Relaxed structures: Ba2ZrSnO6

In Ba2ZrSnO6, a fraction x of the Ba atoms was replaced by Sr. Every composition used one cell of 10 atoms with 2 of these sites, and the atoms and the lattice relaxed.

Ba2ZrSnO6 (Fm-3m), relaxed in PBEsol (VASP):
{"group": "Fm-3m", "cell": {"a": 8.319}, "sites": [["Ba", "8c", 0.25, 0.25, 0.25], ["O", "24e", 0, 0, 0.2494], ["Sn", "4a", 0, 0, 0], ["Zr", "4b", 0, 0, 0.5]]}

BaSrZrSnO6 (F-43m), unstable to distortion according to a learned potential, relaxed in PBEsol (VASP):
{"group": "F-43m", "cell": {"a": 8.258}, "sites": [["Ba", "4b", 0, 0, 0.5], ["O", "24g", 0.0009, 0.25, 0.25], ["Sn", "4c", 0.25, 0.25, 0.25], ["Sr", "4a", 0, 0, 0], ["Zr", "4d", 0.25, 0.25, 0.75]]}
